Relaxed structures: ZnP2O6

Shear strain was applied to ZnP2O6 between [001] and [010]. The strain is the decrease of the right angle between them, in hundredths of a radian. Only the atoms relaxed in the strained cells.

ZnP2O6 (C2/c), +2.25% shear strain between [001] and [010], relaxed in PBE (VASP):
{"group": "P-1", "cell": {"a": 5.023, "b": 6.733, "c": 6.783, "alpha": 84.91, "beta": 75.07, "gamma": 76.76}, "sites": [["O", "2i", 0.0376, 0.6581, 0.6401], ["O", "2i", 0.1512, 0.9491, 0.7997], ["O", "2i", 0.1953, 0.588, 0.1165], ["O", "2i", 0.3162, 0.8883, 0.4092], ["O", "2i", 0.3504, 0.1981, 0.0541], ["O", "2i", 0.4637, 0.3552, 0.3446], ["P", "2i", 0.2485, 0.3737, 0.1996], ["P", "2i", 0.2569, 0.8044, 0.6235], ["Zn", "2i", 0.2486, 0.8764, 0.1274]]}

ZnP2O6 (C2/c), +4.5% shear strain between [001] and [010], relaxed in PBE (VASP):
{"group": "P-1", "cell": {"a": 5.024, "b": 6.709, "c": 6.808, "alpha": 84.92, "beta": 74.23, "gamma": 77.61}, "sites": [["O", "2i", 0.037, 0.6598, 0.6371], ["O", "2i", 0.1512, 0.9506, 0.7985], ["O", "2i", 0.2008, 0.5866, 0.1189], ["O", "2i", 0.3223, 0.8904, 0.4077], ["O", "2i", 0.3519, 0.1969, 0.056], ["O", "2i", 0.4655, 0.3535, 0.3454], ["P", "2i", 0.2518, 0.3724, 0.2017], ["P", "2i", 0.2589, 0.8063, 0.6222], ["Zn", "2i", 0.2473, 0.8778, 0.13]]}

ZnP2O6 (C2/c), +6.75% shear strain between [001] and [010], relaxed in PBE (VASP):
{"group": "P-1", "cell": {"a": 5.026, "b": 6.685, "c": 6.834, "alpha": 84.94, "beta": 73.39, "gamma": 78.45}, "sites": [["O", "2i", 0.0347, 0.6626, 0.6329], ["O", "2i", 0.1503, 0.9518, 0.7972], ["O", "2i", 0.2055, 0.5853, 0.1218], ["O", "2i", 0.3292, 0.8922, 0.406], ["O", "2i", 0.3542, 0.1957, 0.0581], ["O", "2i", 0.4694, 0.3529, 0.3454], ["P", "2i", 0.2559, 0.371, 0.2041], ["P", "2i", 0.26, 0.808, 0.6207], ["Zn", "2i", 0.2461, 0.8787, 0.1329]]}
